Relaxed structures: Pt4GeSi

In Pt4GeSi, one Si atom in 4 was replaced by Zn or Sb. All runs used one cell of 24 atoms, in which the atoms and the lattice relaxed.

Pt4GeSi (C2/m), relaxed in PBE (VASP):
{"group": "C2/m", "cell": {"a": 7.356, "b": 3.976, "c": 7.368, "beta": 113.89}, "sites": [["Ge", "2d", 0, 0.5, 0.5], ["Pt", "4i", 0.125, 0.5, 0.8831], ["Pt", "4i", 0.1255, 0, 0.3647], ["Si", "2a", 0, 0, 0]]}

Zn substituting for Si in Pt4GeSi (C2/m), 1 in 4, relaxed in PBE (VASP):
{"group": "C2/m", "cell": {"a": 14.252, "b": 8.225, "c": 8.232, "beta": 125.21}, "sites": [["Ge", "2c", 0, 0, 0.5], ["Ge", "2d", 0, 0.5, 0.5], ["Ge", "4f", 0.25, 0.25, 0.5], ["Pt", "4i", 0.1212, 0.5, 0.3665], ["Pt", "4i", 0.1259, 0, 0.3776], ["Pt", "4i", 0.1265, 0.5, 0.8796], ["Pt", "4i", 0.1308, 0, 0.8805], ["Pt", "8j", 0.1251, 0.2559, 0.1195], ["Pt", "8j", 0.1274, 0.2514, 0.6335], ["Si", "2b", 0, 0.5, 0], ["Si", "4e", 0.25, 0.25, 0], ["Zn", "2a", 0, 0, 0]]}

Sb substituting for Si in Pt4GeSi (C2/m), 1 in 4, relaxed in PBE (VASP):
{"group": "C2/m", "cell": {"a": 15.041, "b": 8.006, "c": 7.98, "beta": 122.03}, "sites": [["Ge", "2c", 0, 0, 0.5], ["Ge", "2d", 0, 0.5, 0.5], ["Ge", "4f", 0.25, 0.25, 0.5], ["Pt", "4i", 0.1177, 0.5, 0.3644], ["Pt", "4i", 0.1259, 0.5, 0.8775], ["Pt", "4i", 0.1321, 0, 0.3887], ["Pt", "4i", 0.1406, 0, 0.8876], ["Pt", "8j", 0.1277, 0.2515, 0.6327], ["Pt", "8j", 0.1305, 0.2588, 0.126], ["Sb", "2a", 0, 0, 0], ["Si", "2b", 0, 0.5, 0], ["Si", "4e", 0.25, 0.25, 0]]}
